Cubic Sr2NbAgO6 from first principles

Sr2NbAgO6 was modelled from Sr2NbCuO6 (Fm-3m) by replacing Cu by Ag.

How was it computed?
We optimised the atoms and lattice with plane-wave PBE in Quantum ESPRESSO, keeping the symmetry. For comparison we relaxed it with the machine-learned potential MACE-MPA-0.

Computing times, on virtual CPUs of a shared server
Method | k-points | One run
PBE (Quantum ESPRESSO) | 8×8×8 | 94 s on 8 CPUs
MACE-MPA-0 | n/a | under 1 s on 1 CPU
One run is the wall time to compute the 10-atom cell from scratch, at fixed geometry with those k-points, plus any analysis of its bands, orbitals and charges, which differs between methods.

A machine-learned potential finds that this structure, once disturbed, distorts and gains at least 84 meV per atom. The density of states is a broadened average over interpolated bands, and can be 20% or more from the value at the Fermi level itself.

Where are the atoms?
The crystal is cubic (Fm-3m). Its primitive cell in POSCAR format:
Sr2NbAgO6
1.0
2.9037 4.1064 -2.9037
2.9037 4.1064 2.9037
5.8074 0 0
O Ag Sr Nb
6 1 2 1
Direct
0.74 0.26 0.26
0.26 0.74 0.74
0.26 0.74 0.26
0.74 0.26 0.74
0.26 0.26 0.74
0.74 0.74 0.26
0 0 0
0.25 0.25 0.25
0.75 0.75 0.75
0.5 0.5 0.5

What is known of its stability?
At 0 K, MACE-MPA-0 finds it unstable, with imaginary vibration at the zone centre (down to 189i cm⁻¹).

What does the calculation predict?
Method | Formation energy (eV/atom) | Volume per atom (Å³) | Bulk modulus (GPa) | Density of states at E_F (states/eV per atom)
PBE | −2.098 | 13.85 | n/a | 0.27
MACE-MPA-0 | −2.181 | 14.14 | 126 | n/a

It has no band gap in PBE, and the states at the Fermi level are mainly O p and Ag d.